Crystal record: Zr4TiCu (P4/mmm)

This crystal was modelled from Zr4TiZn (P4/mmm) by replacing Zn by Cu.

The geometry is from r2SCAN (our DFT code, 500 eV cutoff) under symmetry constraints. Values from PBEsol (our DFT code) follow a separate relaxation.

Computing times, on virtual CPUs of a shared AMD EPYC server
Method | k-points | One run
r2SCAN (our DFT code) | 13×13×3 | 34 s on 1 CPU
PBEsol (our DFT code) | 13×13×3 | 28 s on 1 CPU
rMS-RPBEl (VASP) | 13×13×3 | not given
r2SCAN+SOC (our DFT code) | 13×13×3 | 68 s on 1 CPU
HSEsol (our DFT code) | 11×11×3 | 36 s on 6 CPUs
HSE06 (our DFT code) | 11×11×3 | 32 s on 6 CPUs
One run is the wall time to compute the 6-atom cell from scratch, at fixed geometry with those k-points, plus any analysis of its bands, orbitals and charges, which differs between methods.

The plasma energy is the unscreened one, from the bands' slopes on the Fermi surface, which was sampled on a fine grid of its own, and not on the k-mesh. It is not the plasmon's energy, which is shifted by transitions between bands. Among metals that have been measured, Drude fits to optical data mostly come within 10% of such values for simple and noble metals. They are up to about 40% lower for transition metals and their compounds, and lower still for strongly correlated ones. The mean over directions is a root mean square. The product ρλ of resistivity and mean free path follows from the Fermi surface alone, which was sampled on a fine grid of its own, and not on the k-mesh. It assumes one mean free path λ for all electrons, and gives neither ρ nor λ by itself. The smaller it is, the less resistivity a thin film's or wire's surfaces add. As a guide to real films it is rough: among metals that have been measured, fits to resistivity against thickness match it for some, and are larger for most, at times tenfold. The mean over directions is a harmonic one, and can be far from the value in any one direction: here the values in the basal plane and along c differ by a factor of up to 2.0.

data_Zr4TiCu
_symmetry_space_group_name_H-M 'P4/mmm'
_symmetry_Int_Tables_number 123
_cell_length_a 3.168
_cell_length_b 3.168
_cell_length_c 12.129
_cell_angle_alpha 90
_cell_angle_beta 90
_cell_angle_gamma 90
loop_
_atom_site_label
_atom_site_fract_x
_atom_site_fract_y
_atom_site_fract_z
Ti1 0 0 0
Cu1 0.5 0.5 0.5
Zr1 0 0 0.3557
Zr2 0.5 0.5 0.17

At 0 K, r2SCAN finds an imaginary vibration in a supercell of 192 atoms, which may only come from too few k-points, though PBEsol finds no imaginary vibration in a supercell of 192 atoms.

Formation energy (eV/atom): r2SCAN gives −0.013, PBEsol gives −0.028
Volume per atom (Å³): r2SCAN gives 20.29, PBEsol gives 19.49
Drude plasma energy (mean over directions), in eV: r2SCAN gives 3.69, PBEsol gives 3.75
Resistivity times mean free path, ρλ (mean over directions), in 10⁻¹⁶ Ω m²: r2SCAN gives 11.6, PBEsol gives 10.9

It has no band gap in r2SCAN, and the states at the Fermi level are mainly Zr d and Ti d. It has none in HSEsol or HSE06 either.